Relaxed structures: Sn2TeSe6

Sheets with different numbers of layers were taken from layered Sn2TeSe6, stacked as in the bulk. Each sheet stands free in vacuum, and its atoms and in-plane lattice relaxed.

Sn2TeSe6 (C2/m), relaxed in HSE06+D3 (VASP):
{"group": "C2/m", "cell": {"a": 16.835, "b": 3.848, "c": 7.826, "beta": 104.4}, "sites": [["Se", "4i", 0.0016, 0.5, 0.257], ["Se", "4i", 0.1675, 0, 0.578], ["Se", "4i", 0.1705, 0, 0.0932], ["Sn", "4i", 0.1674, 0.5, 0.3346], ["Te", "2a", 0, 0, 0]]}

Sn2TeSe6 (C2/m), relaxed in rVV10 (VASP):
{"group": "C2/m", "cell": {"a": 16.612, "b": 3.976, "c": 7.751, "beta": 100.78}, "sites": [["Se", "4i", 0.004, 0.5, 0.7347], ["Se", "4i", 0.1623, 0, 0.586], ["Se", "4i", 0.1757, 0, 0.0839], ["Sn", "4i", 0.1674, 0.5, 0.3345], ["Te", "2a", 0, 0, 0]]}

Sn2TeSe6 (C2/m), relaxed in r2SCAN+D3(BJ) (our DFT code):
{"group": "C2/m", "cell": {"a": 16.657, "b": 3.864, "c": 7.723, "beta": 102.99}, "sites": [["Se", "4i", 0.0002, 0.5, 0.7376], ["Se", "4i", 0.166, 0, 0.5823], ["Se", "4i", 0.1725, 0, 0.0897], ["Sn", "4i", 0.1673, 0.5, 0.3351], ["Te", "2a", 0, 0, 0]]}

Sn2TeSe6 (C2/m), relaxed in vdW-DF-C09 (SIESTA):
{"group": "C2/m", "cell": {"a": 16.395, "b": 3.913, "c": 7.606, "beta": 100.65}, "sites": [["Se", "4i", 0.0045, 0.5, 0.7304], ["Se", "4i", 0.162, 0, 0.589], ["Se", "4i", 0.1762, 0, 0.0816], ["Sn", "4i", 0.1672, 0.5, 0.3348], ["Te", "2a", 0, 0, 0]]}

A sheet of Sn2TeSe6 (C2/m), 1 layer, relaxed in HSE06+D3 (VASP):
9
Lattice="10.1578 0.0127 0 -0.7323 3.7741 0 0 0 16.3664" pbc="T T F"
Se 4.358 0.845 6.623
Se 0.793 2.112 6.558
Se 7.18 3.351 6.597
Te 0 0 8.183
Sn 6.512 1.263 8.184
Sn 2.913 2.523 8.182
Se 5.068 2.941 9.743
Se 2.246 0.436 9.769
Se 8.633 1.675 9.809

A sheet of Sn2TeSe6 (C2/m), 1 layer, relaxed in rVV10 (VASP):
9
Lattice="10.402 0.0089 0 -0.7514 3.8728 0 0 0 16.3664" pbc="T T F"
Se 0.813 2.167 6.498
Se 7.346 3.435 6.541
Se 4.463 0.866 6.566
Te 0 0 8.183
Sn 6.667 1.294 8.185
Sn 2.983 2.588 8.181
Se 2.305 0.447 9.826
Se 5.188 3.016 9.801
Se 8.838 1.715 9.868

A sheet of Sn2TeSe6 (C2/m), 1 layer, relaxed in r2SCAN+D3(BJ) (our DFT code):
9
Lattice="10.196 0.0129 0 -0.735 3.7881 0 0 0 16.3664" pbc="T T F"
Se 0.804 2.121 6.54
Se 4.375 0.849 6.613
Se 7.2 3.362 6.585
Te 0 0 8.183
Sn 6.535 1.268 8.185
Sn 2.926 2.533 8.182
Se 2.261 0.439 9.782
Se 8.657 1.68 9.826
Se 5.086 2.952 9.754

A sheet of Sn2TeSe6 (C2/m), 1 layer, relaxed in vdW-DF-C09 (SIESTA):
9
Lattice="10.2497 0.0121 0 -0.7392 3.8097 0 0 0 16.3664" pbc="T T F"
Se 0.808 2.133 6.495
Se 7.234 3.38 6.546
Se 4.399 0.854 6.572
Te 0 0 8.183
Sn 6.571 1.275 8.188
Sn 2.94 2.547 8.178
Se 2.276 0.442 9.821
Se 5.111 2.968 9.794
Se 8.702 1.688 9.872

A sheet of Sn2TeSe6 (C2/m), 2 layers, relaxed in HSE06+D3 (VASP):
18
Lattice="10.1546 0.0117 0 -0.7324 3.7749 0 0 0 22.5369" pbc="T T F"
Se 0.745 2.103 6.422
Se 4.31 0.836 6.49
Se 7.135 3.343 6.464
Sn 2.866 2.514 8.049
Te 9.378 3.778 8.049
Sn 6.467 1.255 8.051
Se 2.2 0.427 9.637
Se 5.022 2.933 9.606
Se 8.588 1.666 9.675
Se 6.512 1.263 12.862
Se 2.745 2.491 12.9
Se 9.346 3.772 12.931
Sn 2.08 0.404 14.488
Sn 8.633 1.675 14.486
Te 4.99 2.927 14.488
Se 0.635 2.082 16.047
Se 4.2 0.815 16.115
Se 7.232 3.362 16.073

A sheet of Sn2TeSe6 (C2/m), 2 layers, relaxed in rVV10 (VASP):
18
Lattice="10.4183 0.0063 0 -0.7535 3.8839 0 0 0 22.5369" pbc="T T F"
Se 4.425 0.858 6.543
Se 0.772 2.165 6.47
Se 7.322 3.436 6.52
Sn 6.638 1.288 8.162
Sn 2.945 2.586 8.158
Te 9.628 3.883 8.155
Se 2.267 0.44 9.811
Se 8.824 1.712 9.846
Se 5.155 3.015 9.778
Se 6.667 1.293 12.691
Se 2.805 2.559 12.726
Se 9.582 3.874 12.759
Sn 2.128 0.413 14.379
Sn 8.853 1.718 14.375
Te 5.109 3.006 14.382
Se 0.648 2.141 15.994
Se 7.415 3.454 16.017
Se 4.3 0.834 16.067

A sheet of Sn2TeSe6 (C2/m), 2 layers, relaxed in r2SCAN+D3(BJ) (our DFT code):
18
Lattice="10.1926 0.011 0 -0.7354 3.7905 0 0 0 22.5369" pbc="T T F"
Se 0.757 2.114 6.481
Se 7.154 3.355 6.531
Se 4.327 0.84 6.559
Sn 6.489 1.259 8.132
Sn 2.878 2.525 8.127
Te 9.414 3.793 8.124
Se 2.214 0.43 9.729
Se 5.039 2.944 9.698
Se 8.616 1.672 9.77
Se 6.54 1.269 12.767
Se 2.749 2.5 12.808
Se 9.382 3.787 12.839
Sn 2.086 0.405 14.41
Sn 8.667 1.682 14.405
Te 5.007 2.938 14.413
Se 0.637 2.09 15.978
Se 7.267 3.376 16.006
Se 4.206 0.816 16.056

A sheet of Sn2TeSe6 (C2/m), 2 layers, relaxed in vdW-DF-C09 (SIESTA):
18
Lattice="10.2678 0.0084 0 -0.7418 3.8235 0 0 0 22.5369" pbc="T T F"
Se 0.78 2.135 6.533
Se 4.376 0.849 6.619
Se 7.225 3.385 6.596
Sn 6.555 1.272 8.235
Sn 2.916 2.549 8.221
Te 9.504 3.828 8.222
Se 5.091 2.971 9.841
Se 2.252 0.437 9.871
Se 8.706 1.689 9.915
Se 6.562 1.273 12.622
Se 2.747 2.517 12.666
Se 9.435 3.814 12.696
Sn 2.084 0.404 14.316
Sn 8.712 1.69 14.301
Te 5.022 2.958 14.315
Se 0.624 2.105 15.918
Se 7.301 3.4 15.941
Se 4.22 0.819 16.004
